Computed properties of Pd2Au2Bi (P4/mbm)

The starting structure is a calculated one from the Alexandria database (agm003008480).

How was it computed?
Structure relaxed by r2SCAN in our DFT code. Relaxed separately: PBEsol (our DFT code).

Computing times, on virtual CPUs of a shared AMD EPYC server
Method | k-points | One run
r2SCAN (our DFT code) | 5×5×9 | 66 s on 1 CPU
r2SCAN (VASP) | 5×5×9 | not given
PBEsol (our DFT code) | 5×5×9 | 46 s on 1 CPU
MVS (VASP) | 5×5×9 | not given
r2SCAN+SOC (our DFT code) | 5×5×9 | 69 s on 2 CPUs
HSE06 (our DFT code) | 5×5×9 | 56 s on 8 CPUs
One run is the wall time to compute the 10-atom cell from scratch, at fixed geometry with those k-points, plus any analysis of its bands, orbitals and charges, which differs between methods.

The density of states is a broadened average over interpolated bands, and can be 20% or more from the value at the Fermi level itself.

What does the calculation predict?
Method | Formation energy (eV/atom) | Volume per atom (Å³) | Density of states at E_F (states/eV per atom) | Highest phonon at Γ (cm⁻¹)
r2SCAN | −0.075 | 18.89 | 0.45 | n/a
PBEsol | −0.081 | 18.31 | 0.49 | 193

It has no band gap in r2SCAN. It has none in HSE06 either. The machine-learned potential SevenNet-0 has no result, as it relaxes the parent to another structure.

What is known of its stability?
At 0 K, PBEsol finds almost no stiffness against one strain.

Where are the atoms?
The crystal is tetragonal, P4/mbm (No. 127), with a = 7.246 Å, c = 3.597 Å. Its sites are Pd 4g (0.359, 0.141, 0); Au 4h (0.153, 0.347, 1/2); Bi 2a (0, 0, 0).